Relaxed structures: TiPd7Cu4

Films of TiPd7Cu4 with (10-10) faces were cut to different thicknesses. Each has the bulk's composition, and bare surfaces. Indices refer to the conventional cell of the ordered crystal (P-3m1). The in-plane lattice was held at the bulk's, and all atoms relaxed.

TiPd7Cu4 (P-3m1), relaxed in PBEsol:
{"group": "P-3m1", "cell": {"a": 4.257, "c": 10.42}, "sites": [["Cu", "2d", "1/3", "2/3", 0.5933], ["Cu", "2d", "1/3", "2/3", 0.8303], ["Pd", "1b", 0, 0, 0.5], ["Pd", "2c", 0, 0, 0.2385], ["Pd", "2d", "1/3", "2/3", 0.0843], ["Pd", "2d", "1/3", "2/3", 0.3494], ["Ti", "1a", 0, 0, 0]]}

The (10-10) surface of TiPd7Cu4 (P-3m1), 3.7 Å film, relaxed in r2SCAN:
12
Lattice="4.2854 0 0 0 10.4854 0 0 0 15.4575" pbc="T T F"
Pd 0 0.815 6.539
Pd 0 3.617 6.516
Cu 0 6.203 6.631
Cu 0 8.699 6.606
Ti 2.143 0 7.729
Pd 2.143 2.47 7.744
Pd 2.143 5.243 7.729
Pd 2.143 8.015 7.713
Cu 0 4.282 8.827
Cu 0 1.786 8.852
Pd 0 6.869 8.942
Pd 0 9.671 8.918

The (10-10) surface of TiPd7Cu4 (P-3m1), 3.7 Å film, relaxed in PBEsol:
12
Lattice="4.2566 0 0 0 10.4197 0 0 0 15.4575" pbc="T T F"
Pd 0 3.612 6.544
Pd 0 0.853 6.574
Cu 0 6.183 6.606
Cu 0 8.671 6.567
Ti 2.128 0 7.729
Pd 2.128 5.21 7.729
Pd 2.128 7.942 7.678
Pd 2.128 2.478 7.78
Cu 0 1.749 8.891
Cu 0 4.236 8.852
Pd 0 6.807 8.914
Pd 0 9.567 8.883

The (10-10) surface of TiPd7Cu4 (P-3m1), 7.4 Å film, relaxed in r2SCAN:
24
Lattice="4.2854 0 0 0 10.4854 0 0 0 19.1438" pbc="T T F"
Pd 0 0.567 6.687
Cu 0 8.492 6.753
Pd 0 3.371 6.857
Cu 0 5.984 6.908
Pd 2.143 7.447 7.537
Pd 2.143 1.947 7.579
Pd 2.143 4.767 7.611
Ti 2.143 9.912 7.602
Cu 0 1.988 9.091
Pd 0 9.785 9.124
Cu 0 4.554 9.164
Pd 0 7.116 9.153
Pd 2.143 0.701 10.02
Pd 2.143 3.369 9.991
Cu 2.143 5.932 9.98
Cu 2.143 8.498 10.053
Ti 0 0.574 11.542
Pd 0 5.718 11.532
Pd 0 3.038 11.606
Pd 0 8.538 11.565
Cu 2.143 4.501 12.236
Pd 2.143 7.114 12.287
Cu 2.143 1.993 12.39
Pd 2.143 9.919 12.457

The (10-10) surface of TiPd7Cu4 (P-3m1), 7.4 Å film, relaxed in PBEsol:
24
Lattice="4.2566 0 0 0 10.4197 0 0 0 19.1438" pbc="T T F"
Pd 0 0.562 6.725
Cu 0 8.424 6.783
Pd 0 3.322 6.887
Cu 0 5.92 6.928
Pd 2.128 7.353 7.546
Pd 2.128 1.919 7.595
Pd 2.128 4.699 7.619
Ti 2.128 9.812 7.608
Cu 0 1.978 9.114
Pd 0 9.727 9.132
Cu 0 4.534 9.177
Pd 0 7.084 9.157
Pd 2.128 0.693 10.012
Pd 2.128 3.336 9.987
Cu 2.128 5.886 9.967
Cu 2.128 8.442 10.029
Ti 0 0.608 11.535
Pd 0 5.721 11.525
Pd 0 8.501 11.549
Pd 0 3.067 11.597
Cu 2.128 4.499 12.216
Pd 2.128 7.097 12.257
Cu 2.128 1.996 12.361
Pd 2.128 9.858 12.419

The (10-10) surface of TiPd7Cu4 (P-3m1), 11.1 Å film, relaxed in r2SCAN (doubtful: the cell's symmetry or starting geometry may have kept it from a lower structure):
36
Lattice="4.2854 0 0 0 10.4854 0 0 0 22.8301" pbc="T T F"
Pd 0 1.043 6.47
Cu 0 8.948 6.55
Pd 0 3.892 6.582
Cu 0 6.479 6.7
Ti 2.143 0.069 7.54
Pd 2.143 2.553 7.512
Pd 2.143 5.345 7.711
Pd 2.143 8.067 7.653
Cu 0 1.989 8.822
Pd 0 9.803 8.949
Cu 0 4.476 8.977
Pd 0 7.036 9.083
Pd 2.143 0.888 10.062
Pd 2.143 3.655 10.093
Cu 2.143 6.221 10.228
Cu 2.143 8.725 10.194
Pd 0 2.449 11.298
Ti 0 0 11.415
Pd 0 5.243 11.415
Pd 0 8.036 11.532
Cu 2.143 1.76 12.636
Cu 2.143 4.265 12.602
Pd 2.143 6.83 12.737
Pd 2.143 9.597 12.769
Pd 0 3.45 13.747
Pd 0 0.683 13.881
Cu 0 6.01 13.853
Cu 0 8.497 14.008
Pd 2.143 5.141 15.119
Pd 2.143 2.419 15.178
Pd 2.143 7.933 15.319
Ti 2.143 10.417 15.29
Cu 0 4.006 16.13
Pd 0 6.594 16.248
Cu 0 1.537 16.28
Pd 0 9.443 16.36

The (10-10) surface of TiPd7Cu4 (P-3m1), 11.1 Å film, relaxed in PBEsol (doubtful: the cell's symmetry or starting geometry may have kept it from a lower structure):
36
Lattice="4.2566 0 0 0 10.4197 0 0 0 22.8301" pbc="T T F"
Pd 0 1.066 6.51
Pd 0 3.874 6.615
Cu 0 8.91 6.577
Cu 0 6.447 6.721
Ti 2.128 0.068 7.543
Pd 2.128 2.554 7.543
Pd 2.128 5.311 7.731
Pd 2.128 8.011 7.687
Cu 0 1.985 8.848
Cu 0 4.456 8.994
Pd 0 9.748 8.963
Pd 0 7.002 9.092
Pd 2.128 0.898 10.061
Pd 2.128 3.64 10.103
Cu 2.128 6.194 10.232
Cu 2.128 8.687 10.21
Pd 0 2.449 11.302
Ti 0 0 11.415
Pd 0 5.21 11.415
Pd 0 7.971 11.529
Cu 2.128 1.733 12.62
Cu 2.128 4.226 12.598
Pd 2.128 6.78 12.727
Pd 2.128 9.521 12.769
Pd 0 3.417 13.738
Cu 0 5.963 13.836
Pd 0 0.672 13.867
Cu 0 8.435 13.983
Pd 2.128 2.409 15.143
Pd 2.128 5.108 15.099
Pd 2.128 7.865 15.287
Ti 2.128 10.352 15.287
Cu 0 3.973 16.109
Pd 0 6.545 16.215
Cu 0 1.51 16.253
Pd 0 9.354 16.32
